Relaxed structures: SrSnO3

Films of SrSnO3 with (001) faces were cut to different thicknesses. Each has the bulk's composition, and bare surfaces. The in-plane lattice was held at the bulk's, and all atoms relaxed.

The (001) surface of SrSnO3 (Pnma), 5.7 Å film, relaxed in HSE06:
20
Lattice="5.7245 0 0 0 8.073 0 0 0 18.2853" pbc="T T F"
O 1.342 4.167 6.742
O 1.342 7.942 6.742
Sr 0.197 2.018 7.197
Sr 5.641 6.055 7.288
O 2.55 2.018 8.128
Sn 2.651 4.047 8.161
Sn 2.651 8.063 8.161
O 4.648 0.106 8.262
O 4.648 3.931 8.262
O 2.952 6.055 8.422
O 0.09 6.055 9.863
O 1.786 0.106 10.024
O 1.786 3.931 10.024
Sn 5.513 4.047 10.124
Sn 5.513 8.063 10.124
O 5.413 2.018 10.158
Sr 2.779 6.055 10.998
Sr 3.059 2.018 11.088
O 4.205 4.167 11.543
O 4.205 7.942 11.543

The (001) surface of SrSnO3 (Pnma), 5.7 Å film, relaxed in PBEsol:
20
Lattice="5.7384 0 0 0 8.0774 0 0 0 18.2853" pbc="T T F"
O 1.335 4.195 6.777
O 1.335 7.921 6.777
Sr 0.215 2.019 7.246
Sr 5.597 6.058 7.265
O 4.663 0.114 8.201
O 2.52 2.019 8.206
O 4.663 3.925 8.201
Sn 2.652 4.063 8.197
Sn 2.652 8.053 8.197
O 3.06 6.058 8.506
O 0.191 6.058 9.779
O 1.794 0.114 10.085
O 5.389 2.019 10.08
O 1.794 3.925 10.085
Sn 5.521 4.063 10.088
Sn 5.521 8.053 10.088
Sr 3.084 2.019 11.039
Sr 2.728 6.058 11.02
O 4.204 4.195 11.509
O 4.204 7.921 11.509

The (001) surface of SrSnO3 (Pnma), 5.7 Å film, relaxed in r2SCAN:
20
Lattice="5.7299 0 0 0 8.0871 0 0 0 18.2853" pbc="T T F"
O 1.339 4.179 6.738
O 1.339 7.952 6.738
Sr 0.187 2.022 7.204
Sr 5.624 6.065 7.279
O 2.558 2.022 8.131
Sn 2.655 4.056 8.157
Sn 2.655 8.074 8.157
O 4.659 0.108 8.257
O 4.659 3.936 8.257
O 2.976 6.065 8.425
O 0.111 6.065 9.861
O 1.794 0.108 10.029
O 1.794 3.936 10.029
Sn 5.519 4.056 10.128
Sn 5.519 8.074 10.128
O 5.423 2.022 10.154
Sr 2.759 6.065 11.006
Sr 3.052 2.022 11.081
O 4.203 4.179 11.547
O 4.203 7.952 11.547

The (001) surface of SrSnO3 (Pnma), 8.6 Å film, relaxed in HSE06:
30
Lattice="5.7245 0 0 0 8.073 0 0 0 21.1385" pbc="T T F"
O 1.177 4.103 6.713
O 1.177 8.007 6.713
Sr 0.018 2.018 7.342
O 3.167 2.018 7.309
Sr 5.722 6.055 7.594
Sn 2.762 0.063 7.815
Sn 2.762 3.974 7.815
O 3.111 6.055 7.886
O 4.569 0.18 8.791
O 4.569 3.857 8.791
O 1.731 0.265 9.542
O 1.731 3.772 9.542
O 0.188 6.055 10.175
Sr 2.723 6.055 10.466
Sn 0 0 10.569
Sn 0 4.036 10.569
Sr 3.002 2.018 10.672
O 5.537 2.018 10.964
O 3.993 4.301 11.597
O 3.993 7.808 11.597
O 1.155 4.216 12.347
O 1.155 7.893 12.347
O 2.614 2.018 13.252
Sn 2.963 4.099 13.323
Sn 2.963 8.01 13.323
Sr 0.003 2.018 13.545
O 2.557 6.055 13.829
Sr 5.707 6.055 13.796
O 4.548 0.066 14.425
O 4.548 3.97 14.425

The (001) surface of SrSnO3 (Pnma), 8.6 Å film, relaxed in PBEsol:
30
Lattice="5.7384 0 0 0 8.0774 0 0 0 21.1385" pbc="T T F"
O 1.143 4.116 6.724
O 1.143 8 6.724
O 3.178 2.019 7.228
Sr 5.738 2.019 7.341
Sr 5.707 6.058 7.603
Sn 2.757 0.071 7.804
Sn 2.757 3.968 7.804
O 3.15 6.058 7.908
O 4.579 0.226 8.789
O 4.579 3.812 8.789
O 1.747 0.29 9.555
O 1.747 3.748 9.555
O 0.199 6.058 10.122
Sr 2.704 6.058 10.462
Sn 0 0 10.569
Sn 0 4.039 10.569
Sr 3.034 2.019 10.676
O 5.54 2.019 11.016
O 3.992 4.329 11.583
O 3.992 7.787 11.583
O 1.159 4.265 12.35
O 1.159 7.851 12.35
O 2.589 2.019 13.23
Sn 2.982 4.11 13.335
Sn 2.982 8.006 13.335
Sr 0.031 2.019 13.535
Sr 0.001 6.058 13.798
O 2.561 6.058 13.91
O 4.595 0.077 14.414
O 4.595 3.961 14.414

The (001) surface of SrSnO3 (Pnma), 8.6 Å film, relaxed in r2SCAN:
30
Lattice="5.7299 0 0 0 8.0871 0 0 0 21.1385" pbc="T T F"
O 1.169 4.115 6.702
O 1.169 8.015 6.702
O 3.159 2.022 7.302
Sr 0.025 2.022 7.36
Sr 5.722 6.065 7.598
Sn 2.764 0.059 7.8
Sn 2.764 3.984 7.8
O 3.115 6.065 7.892
O 4.569 0.189 8.796
O 4.569 3.855 8.796
O 1.73 0.262 9.532
O 1.73 3.781 9.532
O 0.177 6.065 10.174
Sr 2.723 6.065 10.477
Sn 0 0 10.569
Sn 0 4.044 10.569
Sr 3.007 2.022 10.661
O 5.553 2.022 10.964
O 4 4.306 11.607
O 4 7.825 11.607
O 1.161 4.232 12.343
O 1.161 7.898 12.343
O 2.615 2.022 13.246
Sn 2.966 4.103 13.338
Sn 2.966 8.028 13.338
Sr 0.008 2.022 13.54
O 2.571 6.065 13.837
Sr 5.705 6.065 13.778
O 4.561 0.072 14.436
O 4.561 3.972 14.436

The (001) surface of SrSnO3 (Pnma), 11.4 Å film, relaxed in HSE06:
40
Lattice="5.7245 0 0 0 8.073 0 0 0 23.9917" pbc="T T F"
O 1.135 4.11 6.714
O 1.135 8 6.714
O 3.115 2.018 7.315
Sr 5.706 2.018 7.317
Sr 5.686 6.055 7.597
Sn 2.723 0.049 7.818
Sn 2.723 3.987 7.818
O 3.106 6.055 7.882
O 4.531 0.204 8.801
O 4.531 3.832 8.801
O 1.721 0.23 9.545
O 1.721 3.806 9.545
O 0.106 6.055 10.175
Sn 5.686 4.039 10.537
Sn 5.686 8.07 10.537
Sr 3.028 2.018 10.631
Sr 2.693 6.055 10.605
O 5.578 2.018 10.9
O 4.042 4.294 11.742
O 4.042 7.816 11.742
O 1.18 4.294 12.25
O 1.18 7.816 12.25
O 2.715 2.018 13.092
Sr 0.165 2.018 13.36
Sr 5.555 6.055 13.387
Sn 2.824 4.039 13.454
Sn 2.824 8.07 13.454
O 2.968 6.055 13.817
O 4.584 0.23 14.447
O 4.584 3.806 14.447
O 1.669 0.204 15.191
O 1.669 3.832 15.191
O 0.244 6.055 16.11
Sn 5.585 0.049 16.174
Sn 5.585 3.987 16.174
Sr 2.824 6.055 16.395
O 0.253 2.018 16.677
Sr 2.844 2.018 16.675
O 3.997 4.11 17.278
O 3.997 8 17.278

The (001) surface of SrSnO3 (Pnma), 11.4 Å film, relaxed in PBEsol:
40
Lattice="5.7384 0 0 0 8.0774 0 0 0 23.9917" pbc="T T F"
O 1.103 4.12 6.726
O 1.103 7.996 6.726
O 3.129 2.019 7.241
Sr 5.701 2.019 7.321
Sr 5.675 6.058 7.606
Sn 2.719 0.057 7.807
Sn 2.719 3.982 7.807
O 3.141 6.058 7.91
O 4.541 0.25 8.801
O 4.541 3.789 8.801
O 1.745 0.256 9.563
O 1.745 3.782 9.563
O 0.133 6.058 10.116
Sn 5.707 4.043 10.541
Sn 5.707 8.073 10.541
Sr 3.077 2.019 10.613
Sr 2.684 6.058 10.593
O 5.585 2.019 10.948
O 4.052 4.339 11.737
O 4.052 7.777 11.737
O 1.183 4.339 12.255
O 1.183 7.777 12.255
O 2.716 2.019 13.043
Sr 0.208 2.019 13.379
Sr 5.553 6.058 13.399
Sn 2.838 4.043 13.451
Sn 2.838 8.073 13.451
O 3.002 6.058 13.876
O 4.614 0.256 14.429
O 4.614 3.782 14.429
O 1.672 0.25 15.191
O 1.672 3.789 15.191
O 0.272 6.058 16.082
Sn 5.588 0.057 16.185
Sn 5.588 3.982 16.185
Sr 2.806 6.058 16.385
Sr 2.832 2.019 16.671
O 0.259 2.019 16.751
O 3.972 4.12 17.266
O 3.972 7.996 17.266

The (001) surface of SrSnO3 (Pnma), 11.4 Å film, relaxed in r2SCAN:
40
Lattice="5.7299 0 0 0 8.0871 0 0 0 23.9917" pbc="T T F"
O 1.129 4.122 6.699
O 1.129 8.009 6.699
O 3.111 2.022 7.303
Sr 5.721 2.022 7.334
Sr 5.69 6.065 7.602
Sn 2.727 0.048 7.799
Sn 2.727 3.996 7.799
O 3.109 6.065 7.891
O 4.532 0.212 8.803
O 4.532 3.832 8.803
O 1.72 0.23 9.531
O 1.72 3.814 9.531
O 0.099 6.065 10.175
Sn 5.694 4.046 10.539
Sn 5.694 8.085 10.539
Sr 3.031 2.022 10.618
Sr 2.703 6.065 10.595
O 5.593 2.022 10.901
O 4.048 4.3 11.745
O 4.048 7.83 11.745
O 1.183 4.3 12.246
O 1.183 7.83 12.246
O 2.728 2.022 13.091
Sr 0.166 2.022 13.373
Sr 5.568 6.065 13.397
Sn 2.829 4.046 13.453
Sn 2.829 8.085 13.453
O 2.964 6.065 13.817
O 4.585 0.23 14.46
O 4.585 3.814 14.46
O 1.667 0.212 15.189
O 1.667 3.832 15.189
O 0.244 6.065 16.101
Sn 5.592 0.048 16.193
Sn 5.592 3.996 16.193
Sr 2.826 6.065 16.39
O 0.246 2.022 16.689
Sr 2.856 2.022 16.658
O 3.994 4.122 17.293
O 3.994 8.009 17.293
